Orthorhombic MgZnLa2In2 from first principles

MgZnLa2In2 was modelled from MgLaSn (I4/mmm) by replacing 50% of the Mg by Zn in an ordered pattern, then replacing Sn by In, then rearranging the Zn and Mg atoms into a pattern of space group Cmme.

Method
Our DFT code relaxed the cell in r2SCAN, with our DFT code's soft PAW datasets, plane waves to 500 eV, Gaussian smearing of 0.1 eV. That geometry also served for the hybrid HSE06 (our DFT code). A copy was also relaxed with PBEsol (our DFT code).

Computing times, on virtual CPUs of a shared AMD EPYC server
Method | k-points | One run
r2SCAN (our DFT code) | 5×5×5 | 94 s on 1 CPU
PBEsol (our DFT code) | 5×5×5 | 57 s on 1 CPU
SCAN+rVV10 (VASP) | 5×5×5 | not given
r2SCAN+SOC (our DFT code) | 5×5×5 | 1.8 min on 2 CPUs
HSE06 (our DFT code) | 5×5×5 | 1.8 min on 8 CPUs
One run is the wall time to compute the 12-atom cell from scratch, at fixed geometry with those k-points, plus any analysis of its bands, orbitals and charges, which differs between methods.

HSE06 tends to make a metal's bands too wide and its moments too large, so a GGA is often nearer to measurement. The density of states is a broadened average over interpolated bands, and can be 20% or more from the value at the Fermi level itself. The k-mesh alone can make changes of about 3% in the density of states, so its trend here is hardly resolved.

Properties
Property | Method and value
Formation energy (eV/atom) | r2SCAN gives −0.422, PBEsol gives −0.335
Volume per atom (Å³) | r2SCAN gives 27.81, PBEsol gives 26.60
Bulk modulus (GPa) | PBEsol gives 49
Density of states within 0.4 eV of E_F (states/eV per atom) | r2SCAN gives 0.86, HSE06 gives 0.75, PBEsol gives 0.93

It has no band gap in r2SCAN, and the states at the Fermi level are mainly La d and In p. It has none in HSE06 either.

Stability
At 0 K, PBEsol finds it unstable, with imaginary vibration at the zone centre (down to 35i cm⁻¹). In r2SCAN another ordering, of space group C2/m, lies 13 meV/atom lower.

Structure
The crystal is orthorhombic (Cmme). Its primitive cell in POSCAR format:
MgZnLa2In2
1.0
-4.5432 -4.5429 0
-4.5586 4.5589 0
2.2793 -2.2795 -8.0571
Zn Mg In La
2 2 4 4
Direct
0.25 0.75 0
0.25 0.25 0
0.75 0.25 0
0.75 0.75 0
0.0044 0.6172 0.2345
0.4956 0.1172 0.2345
0.4956 0.8828 0.7655
0.0044 0.3828 0.7655
0.0059 0.8353 0.6707
0.4941 0.3353 0.6707
0.4941 0.6647 0.3293
0.0059 0.1647 0.3293